CoPtNi (P4/nmm)

The starting structure is that of Ni (Fm-3m), with 1/3 of the Ni replaced by Pt and 1/3 of the Ni replaced by Co in one ordered arrangement.

VASP relaxed the cell in PBEsol, with PBE PAW potentials (Co, Ni, Pt), a 450 eV cutoff, Gaussian smearing of 0.1 eV. A copy was also relaxed with the machine-learned potential SevenNet-0.

Computing times, on virtual CPUs of a shared server
Method | k-points | One run
PBEsol (VASP) | 14×14×4 | 2.6 min on 2 CPUs
SevenNet-0 | n/a | under 1 s on 1 CPU
One run is the wall time to compute the 6-atom cell from scratch, at fixed geometry with those k-points, plus any analysis of its bands, orbitals and charges, which differs between methods.

The density of states is a broadened average over interpolated bands, and can be 20% or more from the value at the Fermi level itself. Bulk CoPtNi was computed with parallel spins. At its relaxed geometry under PBEsol, the lower of two antiparallel starts ends within 15 meV per magnetic atom, so the true order is left open.

The crystal is tetragonal (P4/nmm). Its primitive cell in JSON:
{"lattice_angstrom": [[2.6292, 0.0, 0.0], [0.0, 2.6292, 0.0], [0.0, 0.0, 10.4952]], "species": ["Co", "Co", "Ni", "Ni", "Pt", "Pt"], "fractional": [[0.5, 0.0, 0.9261], [0.0, 0.5, 0.0739], [0.0, 0.5, 0.4247], [0.5, 0.0, 0.5753], [0.5, 0.0, 0.2498], [0.0, 0.5, 0.7502]]}

At 0 K, SevenNet-0 finds no imaginary vibration at the zone centre.

Property | PBEsol | SevenNet-0
Formation energy (eV/atom) | −0.038 | 0.041
Spin moment per atom (μB) | 0.89 | n/a
Volume per atom (Å³) | 12.09 | 12.56
Bulk modulus (GPa) | n/a | 252
Density of states at E_F (states/eV per atom) | 1.24 | n/a

It has no band gap in PBEsol, and the states at the Fermi level are mainly Ni d and Co d.